HfTaMoS6 (R3)

HfTaMoS6 was built from HfNbSnS6 (R3; itself made from SnS2 by substitution) by replacing Sn by Mo, then replacing Nb by Ta.

r2SCAN+rVV10: meta-GGA DFT (our DFT code), gave the structure
rVV10: plane-wave DFT (VASP), relaxed for itself
LDA: plane-wave DFT (our DFT code), relaxed for itself

Computing times, on virtual CPUs of a shared AMD EPYC server
Method | k-points | One run
r2SCAN+rVV10 (our DFT code) | 7×7×7 | 93 s on 2 CPUs
r2SCAN+rVV10 (VASP) | 7×7×7 | not given
rVV10 (VASP) | 7×7×7 | not given
LDA (our DFT code) | 7×7×7 | 88 s on 1 CPU
r2SCAN (VASP) | 7×7×7 | not given
mBEEF (VASP) | 7×7×7 | not given
HSE06 (our DFT code) | 7×7×7 | 4.2 min on 16 CPUs
PBEsol+DMFT (w2dynamics) | 6×6×6 | not given
One run is the wall time to compute the 9-atom cell from scratch, at fixed geometry with those k-points, plus any analysis of its bands, orbitals and charges, which differs between methods. DMFT's k-points and times are for primitive cells, which can have fewer atoms, and one run covers its bands and all the iterations of its loop.

r2SCAN+rVV10 tends to overstate a metal's moments. The formation energy's elemental references include the S8 molecule. The density of states is a broadened average over interpolated bands, and can be 20% or more from the value at the Fermi level itself. The spins were started parallel, and another order may lie lower.

The crystal is trigonal (R3). Its primitive cell in fractional coordinates:
a, b, c = 6.82, 6.82, 6.82 Å; α, β, γ = 52.73°, 52.73°, 52.73°
S 0.0775 0.4254 0.7464
S 0.5798 0.2596 0.9113
S 0.7464 0.0775 0.4254
S 0.2596 0.9113 0.5798
S 0.4254 0.7464 0.0775
S 0.9113 0.5798 0.2596
Ta 0.6668 0.6668 0.6668
Mo 0.3333 0.3333 0.3333
Hf 0.9998 0.9998 0.9998

Formation energy (eV/atom): r2SCAN+rVV10 gives −1.293, rVV10 gives −1.141
Spin moment per atom (μB): r2SCAN+rVV10 gives 0.33, rVV10 gives 0.24, LDA gives 0.00
Volume per atom (Å³): r2SCAN+rVV10 gives 20.67, rVV10 gives 20.61
Density of states at E_F (states/eV per atom): r2SCAN+rVV10 gives 0.14, rVV10 gives 0.46, LDA gives 0.54

It has no band gap in r2SCAN+rVV10, and the states at the Fermi level are mainly Mo d and S p. Local-orbital PBEsol in the program CP2K disagrees on the density of states at E_F, giving 0.83 states/eV per atom. Dynamical mean-field theory (PBEsol+DMFT in w2dynamics; U = 3.2 eV and J = 0.53 eV on Mo d; a static U of 3 eV on S p) describes the paramagnet at 600 K. Such results depend on U and J, and some true Mott insulators stay metals. The paramagnet is a bad metal, in which d electrons of Mo scatter too strongly to form quasiparticles, so it has no mass enhancement. It has unscreened d moments of up to 2.1 μB.